Relaxed structures: Na2S

In Na2S, every Na atom was replaced by Li or K. Each began in the structure of Na2S, and the atoms and the lattice relaxed within its symmetry.

Na2S (Fm-3m), relaxed in vdW-DF-C09 (SIESTA):
{"group": "Fm-3m", "cell": {"a": 6.54}, "sites": [["Na", "8c", 0.25, 0.25, 0.25], ["S", "4a", 0, 0, 0]]}

K2S (Fm-3m), relaxed in vdW-DF-C09 (SIESTA):
{"group": "Fm-3m", "cell": {"a": 7.329}, "sites": [["K", "8c", 0.25, 0.25, 0.25], ["S", "4a", 0, 0, 0]]}
